Relaxed structures: LiMoN2

Biaxial strain was applied to LiMoN2 in the (10-10) plane. Positive strain is tensile. Indices refer to the conventional cell of the ordered crystal (R3m). The atoms and the rest of the lattice relaxed, so that the only stress is the imposed one.

LiMoN2 (R3m), relaxed in PBE (Quantum ESPRESSO):
{"group": "R3m", "cell": {"a": 2.902, "c": 16.006}, "sites": [["Li", "3a", 0, 0, 0.4134], ["Mo", "3a", 0, 0, 0.5859], ["N", "3a", 0, 0, 0.8432], ["N", "3a", 0, 0, 0.9962]]}

LiMoN2 (R3m), -1% biaxial strain in the (10-10) plane, relaxed in PBE (Quantum ESPRESSO):
{"group": "Cm", "cell": {"a": 5.048, "b": 2.873, "c": 5.54, "beta": 107.57}, "sites": [["Li", "2a", 0.0873, 0.5, 0.7595], ["Mo", "2a", 0.4129, 0, 0.2422], ["N", "2a", 0.0035, 0, 0.0093], ["N", "2a", 0.1575, 0, 0.4729]]}

LiMoN2 (R3m), +1% biaxial strain in the (10-10) plane, relaxed in PBE (Quantum ESPRESSO):
{"group": "Cm", "cell": {"a": 5.006, "b": 2.931, "c": 5.647, "beta": 107.38}, "sites": [["Li", "2a", 0.0858, 0.5, 0.7603], ["Mo", "2a", 0.4153, 0, 0.2423], ["N", "2a", 0.0039, 0, 0.0133], ["N", "2a", 0.1563, 0, 0.468]]}

LiMoN2 (R3m), +2% biaxial strain in the (10-10) plane, relaxed in PBE (Quantum ESPRESSO):
{"group": "Cm", "cell": {"a": 4.984, "b": 2.96, "c": 5.707, "beta": 107.53}, "sites": [["Li", "2a", 0.0841, 0.5, 0.7612], ["Mo", "2a", 0.4166, 0, 0.2423], ["N", "2a", 0.0038, 0, 0.015], ["N", "2a", 0.1568, 0, 0.4654]]}

LiMoN2 (R3m), +2% biaxial strain in the (10-10) plane, other dimensions held, relaxed in PBE (Quantum ESPRESSO):
{"group": "Cm", "cell": {"a": 5.027, "b": 2.96, "c": 5.694, "beta": 107.11}, "sites": [["Li", "2a", 0.4133, 0, 0.2381], ["Mo", "2a", 0.0848, 0.5, 0.7578], ["N", "2a", 0.3455, 0.5, 0.5355], ["N", "2a", 0.4951, 0.5, 0.9847]]}
